Relaxed structures: TaWC2

The outermost plane of Ta on both faces of a (11-20) film of TaWC2 was replaced by Ti, Nb or Mo. The film has 40 atoms in its cell. They relaxed, at the in-plane lattice that an earlier step gave it.

A (11-20) film of TaWC2, about 7 Å thick, relaxed in PBEsol:
40
Lattice="11.3951 0 0 0 5.1168 0 0 0 18.9079" pbc="T T F"
Ta 1.459 2.715 6.533
Ta 9.937 2.715 6.533
C 0 4.148 6.626
W 4.315 2.659 6.673
W 7.08 2.659 6.673
C 2.947 4.131 6.718
C 8.448 4.131 6.718
C 5.698 4.126 6.75
C 0 1.736 7.855
Ta 1.436 5.097 7.95
Ta 9.959 5.097 7.95
W 4.287 0.01 8.011
W 7.108 0.01 8.011
C 2.902 1.708 7.961
C 5.698 1.678 7.994
C 8.493 1.708 7.961
Ta 1.427 2.551 9.454
W 4.28 2.556 9.454
W 7.115 2.556 9.454
Ta 9.968 2.551 9.454
C 0 4.289 9.454
C 2.905 4.278 9.454
C 5.698 4.265 9.454
C 8.49 4.278 9.454
W 4.287 0.01 10.897
W 7.108 0.01 10.897
C 2.902 1.708 10.947
C 5.698 1.678 10.914
C 8.493 1.708 10.947
Ta 1.436 5.097 10.958
Ta 9.959 5.097 10.958
C 0 1.736 11.053
W 4.315 2.659 12.235
W 7.08 2.659 12.235
C 2.947 4.131 12.19
C 5.698 4.126 12.158
C 8.448 4.131 12.19
C 0 4.148 12.282
Ta 1.459 2.715 12.375
Ta 9.937 2.715 12.375

A (11-20) film of TaWC2, about 7 Å thick, relaxed in r2SCAN:
40
Lattice="11.3951 0 0 0 5.1168 0 0 0 18.9079" pbc="T T F"
Ta 1.464 2.73 6.516
Ta 9.932 2.73 6.516
C 0 4.155 6.576
W 4.314 2.663 6.654
W 7.081 2.663 6.654
C 2.956 4.142 6.687
C 5.698 4.125 6.732
C 8.439 4.142 6.687
C 0 1.721 7.825
C 2.904 1.703 7.949
C 8.492 1.703 7.949
Ta 1.436 5.09 7.944
Ta 9.959 5.09 7.944
W 4.287 0.007 8.006
W 7.108 0.007 8.006
C 5.698 1.671 7.979
Ta 1.429 2.544 9.454
W 4.281 2.55 9.454
W 7.114 2.55 9.454
Ta 9.966 2.544 9.454
C 0 4.287 9.454
C 2.906 4.278 9.454
C 5.698 4.26 9.454
C 8.49 4.278 9.454
W 4.287 0.007 10.902
W 7.108 0.007 10.902
C 5.698 1.671 10.929
C 2.904 1.703 10.959
C 8.492 1.703 10.959
Ta 1.436 5.09 10.964
Ta 9.959 5.09 10.964
C 0 1.721 11.083
C 2.956 4.142 12.221
C 5.698 4.125 12.176
C 8.439 4.142 12.221
W 4.314 2.663 12.254
W 7.081 2.663 12.254
C 0 4.155 12.332
Ta 1.464 2.73 12.391
Ta 9.932 2.73 12.391

A (11-20) film of TaWC2, about 7 Å thick, with Ti for the outermost Ta, spin-polarized, relaxed in PBEsol:
40
Lattice="11.3951 0 0 0 5.1168 0 0 0 18.8428" pbc="T T F"
Ti 1.426 2.741 6.524
Ti 9.969 2.741 6.524
C 0 4.132 6.6
W 4.286 2.685 6.652
W 7.109 2.685 6.652
C 2.917 4.112 6.707
C 5.698 4.115 6.741
C 8.478 4.112 6.707
C 0 1.756 7.831
C 2.91 1.698 7.921
C 8.485 1.698 7.921
Ta 1.43 5.105 7.907
Ta 9.965 5.105 7.907
W 4.281 0.004 7.982
W 7.114 0.004 7.982
C 5.698 1.669 7.952
Ta 1.418 2.542 9.421
W 4.276 2.549 9.421
W 7.119 2.549 9.421
Ta 9.977 2.542 9.421
C 0 4.29 9.421
C 2.897 4.268 9.421
C 5.698 4.255 9.421
C 8.498 4.268 9.421
W 4.281 0.004 10.861
W 7.114 0.004 10.861
C 2.91 1.698 10.922
C 5.698 1.669 10.891
C 8.485 1.698 10.922
Ta 1.43 5.105 10.936
Ta 9.965 5.105 10.936
C 0 1.756 11.012
C 2.917 4.112 12.136
C 5.698 4.115 12.102
C 8.478 4.112 12.136
W 4.286 2.685 12.191
W 7.109 2.685 12.191
C 0 4.132 12.242
Ti 1.426 2.741 12.319
Ti 9.969 2.741 12.319

A (11-20) film of TaWC2, about 7 Å thick, with Ti for the outermost Ta, spin-polarized, relaxed in r2SCAN (doubtful):
40
Lattice="11.3951 0 0 0 5.1168 0 0 0 18.8428" pbc="T T F"
Ti 1.424 2.75 6.503
Ti 9.971 2.75 6.503
C 0 4.154 6.547
W 4.278 2.698 6.618
W 7.117 2.698 6.618
C 2.925 4.119 6.682
C 5.698 4.116 6.72
C 8.47 4.119 6.682
C 0 1.744 7.809
C 2.923 1.694 7.901
C 5.698 1.668 7.933
C 8.472 1.694 7.901
Ta 1.428 5.098 7.895
Ta 9.968 5.098 7.895
W 4.283 5.112 7.978
W 7.112 5.112 7.978
Ta 1.415 2.533 9.421
W 4.277 2.538 9.421
W 7.118 2.538 9.421
Ta 9.981 2.533 9.421
C 5.698 4.247 9.421
C 0 4.29 9.421
C 2.899 4.263 9.421
C 8.496 4.263 9.421
C 2.923 1.694 10.942
C 5.698 1.668 10.91
C 8.472 1.694 10.942
Ta 1.428 5.098 10.948
W 4.283 5.112 10.865
W 7.112 5.112 10.865
Ta 9.968 5.098 10.948
C 0 1.744 11.034
C 5.698 4.116 12.123
W 4.278 2.698 12.225
W 7.117 2.698 12.225
C 2.925 4.119 12.16
C 8.47 4.119 12.16
Ti 1.424 2.75 12.34
Ti 9.971 2.75 12.34
C 0 4.154 12.296

A (11-20) film of TaWC2, about 7 Å thick, with Nb for the outermost Ta, relaxed in PBEsol:
40
Lattice="11.3951 0 0 0 5.1168 0 0 0 18.8428" pbc="T T F"
Nb 1.459 2.708 6.464
Nb 9.936 2.708 6.464
W 4.319 2.665 6.645
W 7.076 2.665 6.645
C 0 4.137 6.62
C 2.938 4.123 6.693
C 5.698 4.134 6.72
C 8.457 4.123 6.693
C 0 1.749 7.841
C 2.903 1.707 7.929
C 8.492 1.707 7.929
Ta 1.433 5.101 7.913
Ta 9.962 5.101 7.913
W 4.285 0.009 7.982
W 7.11 0.009 7.982
C 5.698 1.678 7.963
Ta 1.425 2.552 9.421
W 4.278 2.557 9.421
W 7.117 2.557 9.421
Ta 9.97 2.552 9.421
C 0 4.292 9.421
C 2.898 4.277 9.421
C 5.698 4.265 9.421
C 8.497 4.277 9.421
W 4.285 0.009 10.861
W 7.11 0.009 10.861
C 2.903 1.707 10.914
C 5.698 1.678 10.88
C 8.492 1.707 10.914
Ta 1.433 5.101 10.93
Ta 9.962 5.101 10.93
C 0 1.749 11.002
C 5.698 4.134 12.122
W 4.319 2.665 12.198
W 7.076 2.665 12.198
C 0 4.137 12.223
C 2.938 4.123 12.15
C 8.457 4.123 12.15
Nb 1.459 2.708 12.379
Nb 9.936 2.708 12.379

A (11-20) film of TaWC2, about 7 Å thick, with Nb for the outermost Ta, relaxed in r2SCAN:
40
Lattice="11.3951 0 0 0 5.1168 0 0 0 18.8428" pbc="T T F"
Nb 1.461 2.725 6.442
Nb 9.934 2.725 6.442
W 4.321 2.667 6.627
W 7.074 2.667 6.627
C 0 4.154 6.569
C 2.948 4.132 6.661
C 5.698 4.136 6.7
C 8.447 4.132 6.661
C 0 1.738 7.817
C 2.905 1.7 7.916
C 5.698 1.671 7.95
C 8.49 1.7 7.916
Ta 1.433 5.095 7.906
Ta 9.962 5.095 7.906
W 4.286 0.005 7.978
W 7.11 0.005 7.978
Ta 1.426 2.545 9.421
W 4.279 2.548 9.421
W 7.117 2.548 9.421
Ta 9.97 2.545 9.421
C 0 4.292 9.421
C 2.897 4.275 9.421
C 5.698 4.259 9.421
C 8.498 4.275 9.421
W 4.286 0.005 10.865
W 7.11 0.005 10.865
C 2.905 1.7 10.927
C 5.698 1.671 10.893
C 8.49 1.7 10.927
Ta 1.433 5.095 10.937
Ta 9.962 5.095 10.937
C 0 1.738 11.026
C 5.698 4.136 12.143
W 4.321 2.667 12.216
W 7.074 2.667 12.216
C 2.948 4.132 12.182
C 8.447 4.132 12.182
C 0 4.154 12.274
Nb 1.461 2.725 12.401
Nb 9.934 2.725 12.401

A (11-20) film of TaWC2, about 7 Å thick, with Mo for the outermost Ta, relaxed in PBEsol:
40
Lattice="11.3951 0 0 0 5.1168 0 0 0 18.8428" pbc="T T F"
Mo 1.44 2.701 6.58
W 4.292 2.668 6.628
W 7.103 2.668 6.628
Mo 9.955 2.701 6.58
C 0 4.073 6.687
C 2.906 4.097 6.702
C 5.698 4.122 6.715
C 8.489 4.097 6.702
Ta 1.432 0.014 7.919
Ta 9.963 0.014 7.919
C 0 1.739 7.863
C 2.898 1.711 7.931
C 8.497 1.711 7.931
W 4.283 0.009 7.973
W 7.112 0.009 7.973
C 5.698 1.691 7.957
Ta 1.433 2.583 9.421
W 4.282 2.565 9.421
W 7.113 2.565 9.421
Ta 9.962 2.583 9.421
C 0 4.314 9.421
C 2.908 4.291 9.421
C 5.698 4.269 9.421
C 8.487 4.291 9.421
Ta 1.432 0.014 10.923
W 4.283 0.009 10.87
W 7.112 0.009 10.87
Ta 9.963 0.014 10.923
C 2.898 1.711 10.912
C 5.698 1.691 10.886
C 8.497 1.711 10.912
C 0 1.739 10.98
C 2.906 4.097 12.141
C 5.698 4.122 12.128
C 8.489 4.097 12.141
W 4.292 2.668 12.214
W 7.103 2.668 12.214
C 0 4.073 12.156
Mo 1.44 2.701 12.263
Mo 9.955 2.701 12.263

A (11-20) film of TaWC2, about 7 Å thick, with Mo for the outermost Ta, relaxed in r2SCAN:
40
Lattice="11.3951 0 0 0 5.1168 0 0 0 18.8428" pbc="T T F"
Mo 1.435 2.707 6.552
W 4.291 2.673 6.608
W 7.104 2.673 6.608
Mo 9.96 2.707 6.552
C 0 4.087 6.644
C 2.91 4.105 6.672
C 5.698 4.126 6.692
C 8.486 4.105 6.672
C 0 1.735 7.845
Ta 1.432 0.012 7.911
Ta 9.963 0.012 7.911
C 2.902 1.706 7.916
C 5.698 1.686 7.941
C 8.493 1.706 7.916
W 4.283 0.004 7.967
W 7.112 0.004 7.967
Ta 1.435 2.576 9.421
W 4.283 2.556 9.421
W 7.112 2.556 9.421
Ta 9.96 2.576 9.421
C 0 4.313 9.421
C 2.907 4.288 9.421
C 5.698 4.264 9.421
C 8.488 4.288 9.421
Ta 1.432 0.012 10.931
W 4.283 0.004 10.876
W 7.112 0.004 10.876
Ta 9.963 0.012 10.931
C 2.902 1.706 10.927
C 5.698 1.686 10.902
C 8.493 1.706 10.927
C 0 1.735 10.998
W 4.291 2.673 12.235
W 7.104 2.673 12.235
C 0 4.087 12.199
C 2.91 4.105 12.171
C 5.698 4.126 12.151
C 8.486 4.105 12.171
Mo 1.435 2.707 12.291
Mo 9.96 2.707 12.291
